Relaxed structures: HfSn2S6

Sheets with different numbers of layers were taken from layered HfSn2S6, stacked as in the bulk. Each sheet stands free in vacuum, and its atoms and in-plane lattice relaxed.

A sheet of HfSn2S6 (C2/m), 1 layer, relaxed in r2SCAN+D3(BJ) (VASP):
9
Lattice="9.6917 -0.0017 0 -0.6841 3.5783 0 0 0 15.9619" pbc="T T F"
S 4.132 0.79 6.524
S 0.665 1.982 6.533
S 6.927 3.179 6.516
Hf 0 0 7.981
Sn 6.238 1.193 7.972
Sn 2.77 2.384 7.99
S 2.08 0.398 9.446
S 8.343 1.595 9.429
S 4.875 2.787 9.438

A sheet of HfSn2S6 (C2/m), 1 layer, relaxed in rev-vdW-DF2 (VASP):
9
Lattice="9.7225 -0.0011 0 -0.686 3.5884 0 0 0 15.9619" pbc="T T F"
S 4.142 0.792 6.503
S 0.652 1.984 6.517
S 6.96 3.19 6.496
Hf 0 0 7.981
Sn 6.263 1.197 7.971
Sn 2.774 2.39 7.991
S 8.385 1.603 9.445
S 2.077 0.397 9.466
S 4.895 2.796 9.459

A sheet of HfSn2S6 (C2/m), 2 layers, relaxed in r2SCAN+D3(BJ) (VASP):
18
Lattice="9.69 -0.0015 0 -0.6839 3.5773 0 0 0 21.8537" pbc="T T F"
S 4.135 0.791 6.482
S 0.667 1.981 6.489
S 6.926 3.178 6.475
Hf 0.002 0 7.939
Sn 6.24 1.193 7.931
Sn 2.769 2.383 7.944
S 2.082 0.398 9.4
S 8.347 1.596 9.385
S 4.877 2.786 9.396
S 4.257 0.814 12.454
S 0.778 2.003 12.457
S 6.998 3.192 12.469
Sn 0.099 0.019 13.923
Hf 6.337 1.211 13.915
Sn 2.886 2.406 13.909
S 2.204 0.421 15.372
S 8.419 1.609 15.379
S 4.989 2.808 15.365

A sheet of HfSn2S6 (C2/m), 2 layers, relaxed in rev-vdW-DF2 (VASP):
18
Lattice="9.731 -0.0005 0 -0.6864 3.5904 0 0 0 21.8537" pbc="T T F"
S 4.149 0.793 6.5
S 0.658 1.987 6.503
S 6.963 3.192 6.49
Hf 0.003 0 7.965
Sn 6.272 1.199 7.968
Sn 2.776 2.392 7.983
S 8.402 1.606 9.432
S 2.075 0.397 9.456
S 4.903 2.798 9.458
S 4.291 0.82 12.398
S 0.777 2.009 12.395
S 7.009 3.201 12.422
Sn 0.094 0.018 13.886
Hf 6.364 1.217 13.888
Sn 2.903 2.416 13.87
S 2.217 0.424 15.353
S 8.447 1.615 15.364
S 5.022 2.821 15.351
